Relaxed structures: Pd3Te2

One point defect at a time was put into Pd3Te2: Pd vacancy; Pd-on-Te antisite. The perfect cell has 35 atoms. Its lattice was held, and the atoms relaxed.

A neutral Pd vacancy in Pd3Te2 (R32), 35-atom cell, relaxed in r2SCAN:
34
Lattice="0 0 -8.0674 3.3981 -9.8094 2.6891 -6.7962 -7.8475 -2.6891" pbc="T T T"
Pd -5.13 -11.776 -8.062
Pd -4.252 -7.337 -8.067
Pd -1.735 -5.902 -8.076
Pd -0.839 -1.441 -8.077
Te -3.396 -9.81 -7.471
Te -0.007 -3.922 -7.485
Te -0.01 -11.772 -5.967
Te -3.399 -5.881 -5.964
Pd -0.847 -14.26 -5.38
Pd -4.213 -11.275 -5.368
Pd -1.725 -9.789 -5.367
Pd -4.235 -8.368 -5.371
Pd 2.551 -8.376 -5.389
Pd -0.823 -5.382 -5.388
Pd -0.822 -2.467 -5.385
Te -3.416 -13.777 -4.763
Te 0.023 -7.858 -4.762
Te -6.795 -7.846 -4.819
Te -3.399 -9.819 -3.271
Te 3.374 -9.773 -3.303
Te 0.005 -3.938 -3.276
Pd -4.242 -15.17 -2.679
Pd -1.74 -13.716 -2.686
Pd -4.237 -12.293 -2.678
Pd -0.806 -9.27 -2.675
Pd -5.142 -7.861 -2.693
Pd -0.811 -6.419 -2.704
Te 0.007 -11.753 -2.112
Te -3.407 -5.887 -2.103
Te -3.391 -13.739 -0.56
Te 0.023 -7.824 -0.613
Pd -0.837 -13.203 -0.007
Pd 1.666 -11.776 -0.006
Pd -0.818 -10.3 0.005

A neutral Pd vacancy in Pd3Te2 (R32), 35-atom cell, relaxed in PBEsol:
34
Lattice="0 0 -7.9449 3.3659 -9.7165 2.6483 -6.7318 -7.7732 -2.6483" pbc="T T T"
Pd -1.723 -5.843 -7.955
Pd -5.086 -11.659 -7.944
Pd -4.21 -7.262 -7.942
Pd -0.834 -1.418 -7.948
Te -3.361 -9.715 -7.391
Te -0.008 -3.88 -7.404
Te -0.014 -11.663 -5.843
Te -3.366 -5.828 -5.84
Pd -0.839 -14.131 -5.302
Pd -4.165 -11.169 -5.291
Pd -1.711 -9.695 -5.284
Pd -4.193 -8.297 -5.287
Pd 2.536 -8.293 -5.298
Pd -0.813 -5.325 -5.305
Pd -0.813 -2.444 -5.302
Te -3.394 -13.664 -4.734
Te 0.03 -7.782 -4.717
Te -3.366 -9.728 -3.187
Te 3.333 -9.665 -3.21
Te 0.009 -3.895 -3.194
Pd -1.731 -13.591 -2.652
Pd -0.801 -6.359 -2.66
Pd -4.194 -15.028 -2.644
Pd -4.196 -12.186 -2.644
Pd -0.797 -9.179 -2.636
Pd -5.101 -7.788 -2.645
Te 0.004 -11.646 -2.113
Te -3.374 -5.834 -2.106
Te 0 -0.001 -2.126
Te 0.027 -7.748 -0.577
Te -3.36 -13.605 -0.522
Pd -0.826 -13.075 -0.008
Pd 1.645 -11.666 -0.003
Pd -0.806 -10.206 0.004

A neutral Pd-on-Te antisite in Pd3Te2 (R32), 35-atom cell, relaxed in r2SCAN:
{"group": "R3", "cell": {"a": 17.981, "c": 8.067}, "sites": [["Pd", "3a", 0, 0, 0.7076], ["Pd", "9b", 0.0091, 0.5586, 0.6681], ["Pd", "9b", 0.0139, 0.3097, 0.6701], ["Pd", "9b", 0.058, 0.7978, 0.3345], ["Pd", "9b", 0.0624, 0.5468, 0.3363], ["Pd", "9b", 0.1041, 0.0388, 0.9932], ["Pd", "9b", 0.1577, 0.0237, 0.6676], ["Pd", "9b", 0.1674, 0.0862, 0.3339], ["Te", "3a", 0, 0, 0.2633], ["Te", "9b", 0.0467, 0.2345, 0.9304], ["Te", "9b", 0.0468, 0.2382, 0.4066], ["Te", "9b", 0.1421, 0.7143, 0.7382], ["Te", "9b", 0.1444, 0.7147, 0.2641]]}

A neutral Pd-on-Te antisite in Pd3Te2 (R32), 35-atom cell, relaxed in PBEsol:
{"group": "R3", "cell": {"a": 17.811, "c": 7.945}, "sites": [["Pd", "3a", 0, 0, 0.2992], ["Pd", "9b", 0.023, 0.1574, 0.3322], ["Pd", "9b", 0.038, 0.3572, 0.9962], ["Pd", "9b", 0.0386, 0.1032, 0.0078], ["Pd", "9b", 0.0812, 0.9137, 0.6666], ["Pd", "9b", 0.117, 0.7751, 0.6652], ["Pd", "9b", 0.131, 0.7244, 0.332], ["Pd", "9b", 0.1822, 0.7868, 0.997], ["Te", "3a", 0, 0, 0.7291], ["Te", "9b", 0.0473, 0.8088, 0.9329], ["Te", "9b", 0.0482, 0.8111, 0.3986], ["Te", "9b", 0.1418, 0.4284, 0.2638], ["Te", "9b", 0.1454, 0.4321, 0.7316]]}
